Relaxed structures: Fe4CoAl5

In Fe4CoAl5, every Al atom was replaced by Zn, Ga, In or Tl. Each began in the structure of Fe4CoAl5, and the atoms and the lattice relaxed within its symmetry.

Fe4CoAl5 (P4/mmm), spin-polarized, relaxed in BEEF-vdW (VASP):
{"group": "P4/mmm", "cell": {"a": 2.871, "c": 14.376}, "sites": [["Al", "1d", 0.5, 0.5, 0.5], ["Al", "2h", 0.5, 0.5, 0.1001], ["Al", "2h", 0.5, 0.5, 0.2995], ["Co", "1a", 0, 0, 0], ["Fe", "2g", 0, 0, 0.1998], ["Fe", "2g", 0, 0, 0.3996]]}

Fe4CoAl5 (P4/mmm), spin-polarized, relaxed in LDA (Quantum ESPRESSO):
{"group": "P4/mmm", "cell": {"a": 2.809, "c": 14.069}, "sites": [["Al", "1d", 0.5, 0.5, 0.5], ["Al", "2h", 0.5, 0.5, 0.1001], ["Al", "2h", 0.5, 0.5, 0.2995], ["Co", "1a", 0, 0, 0], ["Fe", "2g", 0, 0, 0.1997], ["Fe", "2g", 0, 0, 0.3997]]}

Fe4CoAl5 (P4/mmm), spin-polarized, relaxed in N12 (VASP):
{"group": "P4/mmm", "cell": {"a": 2.83, "c": 14.167}, "sites": [["Al", "1d", 0.5, 0.5, 0.5], ["Al", "2h", 0.5, 0.5, 0.0998], ["Al", "2h", 0.5, 0.5, 0.2996], ["Co", "1a", 0, 0, 0], ["Fe", "2g", 0, 0, 0.1998], ["Fe", "2g", 0, 0, 0.3997]]}

Fe4CoTl5 (P4/mmm), spin-polarized, unstable to distortion according to a learned potential, relaxed in LDA (Quantum ESPRESSO):
{"group": "P4/mmm", "cell": {"a": 3.144, "c": 15.958}, "sites": [["Co", "1a", 0, 0, 0], ["Fe", "2g", 0, 0, 0.1994], ["Fe", "2g", 0, 0, 0.3987], ["Tl", "1d", 0.5, 0.5, 0.5], ["Tl", "2h", 0.5, 0.5, 0.0969], ["Tl", "2h", 0.5, 0.5, 0.2989]]}

Fe4CoTl5 (P4/mmm), spin-polarized, unstable to distortion according to a learned potential, relaxed in N12 (VASP):
{"group": "P4/mmm", "cell": {"a": 3.205, "c": 16.253}, "sites": [["Co", "1a", 0, 0, 0], ["Fe", "2g", 0, 0, 0.2006], ["Fe", "2g", 0, 0, 0.3982], ["Tl", "1d", 0.5, 0.5, 0.5], ["Tl", "2h", 0.5, 0.5, 0.0968], ["Tl", "2h", 0.5, 0.5, 0.2991]]}

Fe4CoZn5 (P4/mmm), held on the lattice of Fe4CoAl5, spin-polarized, relaxed in PBEsol (VASP):
{"group": "P4/mmm", "cell": {"a": 2.839, "c": 14.217}, "sites": [["Co", "1a", 0, 0, 0], ["Fe", "2g", 0, 0, 0.1987], ["Fe", "2g", 0, 0, 0.3999], ["Zn", "1d", 0.5, 0.5, 0.5], ["Zn", "2h", 0.5, 0.5, 0.0956], ["Zn", "2h", 0.5, 0.5, 0.2997]]}
